Computed properties of Rb2KHg3Sb2 (R-3m)

This crystal was built from Rb2KAg3Sb2 (R-3m) by replacing Ag by Hg.

Method
r2SCAN: meta-GGA DFT (VASP), gave the structure
HSE06: hybrid DFT (VASP), at the r2SCAN geometry
PBEsol: plane-wave DFT (VASP), relaxed for itself
MACE-MPA-0: machine-learned potential, relaxed for itself

Computing times, on virtual CPUs of a shared AMD EPYC server
Method | k-points | One run
r2SCAN (VASP) | 7×7×7 | not given
r2SCAN (GPAW) | 7×7×7 | 24 min on 8 CPUs
PBEsol (VASP) | 7×7×7 | not given
HSE06 (VASP) | 6×6×6 | not given
MACE-MPA-0 | n/a | under 1 s on 1 CPU
One run is the wall time to compute the 8-atom cell from scratch, at fixed geometry with those k-points, plus any analysis of its bands, orbitals and charges, which differs between methods. HSE06 (VASP) takes its exact exchange from every second k-point along each axis.

A machine-learned potential finds that this structure, once disturbed, distorts and gains at least 109 meV per atom. HSE06 tends to make a metal's bands too wide and its moments too large, so a GGA is often nearer to measurement. The density of states is a broadened average over interpolated bands, and can be 20% or more from the value at the Fermi level itself.

Properties
Property | r2SCAN | HSE06 | PBEsol | MACE-MPA-0
Formation energy (eV/atom) | −0.196 | n/a | −0.148 | −0.172
Volume per atom (Å³) | 35.23 | n/a | 33.31 | 41.69
Density of states at E_F (states/eV per atom) | 0.82 | 0.68 | 0.87 | n/a

It has no band gap in r2SCAN. It has none in HSE06 either.

Stability
At 0 K, MACE-MPA-0 finds it unstable, with imaginary vibration at the zone centre (down to 38i cm⁻¹).

Structure
Trigonal, R-3m (No. 166, hexagonal axes), with a = 6.314 Å, c = 24.490 Å
K 3a (0, 0, 0)
Rb 6c (0, 0, 0.4162)
Hg 9d (0, 1/2, 1/2)
Sb 6c (0, 0, 0.2703)